Relaxed structures: Li2NaPb

In Li2NaPb, a fraction x of the Pb atoms was replaced by Hg. Every composition used one cell of 16 atoms with 4 of these sites, and the atoms and the lattice relaxed.

Li2NaPb (Fm-3m), relaxed in r2SCAN (VASP):
{"group": "Fm-3m", "cell": {"a": 6.975}, "sites": [["Li", "8c", 0.25, 0.25, 0.25], ["Na", "4a", 0, 0, 0], ["Pb", "4b", 0, 0, 0.5]]}

Li8Na4HgPb3 (Pm-3m), relaxed in PBEsol (Quantum ESPRESSO):
{"group": "Pm-3m", "cell": {"a": 6.941}, "sites": [["Hg", "1b", 0.5, 0.5, 0.5], ["Li", "8g", 0.2408, 0.2408, 0.2408], ["Na", "1a", 0, 0, 0], ["Na", "3c", 0, 0.5, 0.5], ["Pb", "3d", 0, 0, 0.5]]}

Li4Na2HgPb (P4/mmm), relaxed in r2SCAN (VASP):
{"group": "P4/mmm", "cell": {"a": 4.952, "c": 6.757}, "sites": [["Hg", "1b", 0, 0, 0.5], ["Li", "4i", 0, 0.5, 0.2404], ["Na", "1a", 0, 0, 0], ["Na", "1d", 0.5, 0.5, 0.5], ["Pb", "1c", 0.5, 0.5, 0]]}

Li4Na2HgPb (P4/mmm), relaxed in PBEsol (Quantum ESPRESSO):
{"group": "P4/mmm", "cell": {"a": 4.926, "c": 6.758}, "sites": [["Hg", "1b", 0, 0, 0.5], ["Li", "4i", 0, 0.5, 0.2454], ["Na", "1a", 0, 0, 0], ["Na", "1d", 0.5, 0.5, 0.5], ["Pb", "1c", 0.5, 0.5, 0]]}

Li8Na4Hg3Pb (Pm-3m), relaxed in PBEsol (Quantum ESPRESSO):
{"group": "Pm-3m", "cell": {"a": 6.861}, "sites": [["Hg", "3c", 0, 0.5, 0.5], ["Li", "8g", 0.2519, 0.2519, 0.2519], ["Na", "1b", 0.5, 0.5, 0.5], ["Na", "3d", 0, 0, 0.5], ["Pb", "1a", 0, 0, 0]]}

Li2NaHg (Fm-3m), relaxed in r2SCAN (VASP):
{"group": "Fm-3m", "cell": {"a": 6.832}, "sites": [["Hg", "4b", 0, 0, 0.5], ["Li", "8c", 0.25, 0.25, 0.25], ["Na", "4a", 0, 0, 0]]}

Li2NaHg (Fm-3m), relaxed in PBEsol (Quantum ESPRESSO):
{"group": "Fm-3m", "cell": {"a": 6.82}, "sites": [["Hg", "4b", 0, 0, 0.5], ["Li", "8c", 0.25, 0.25, 0.25], ["Na", "4a", 0, 0, 0]]}
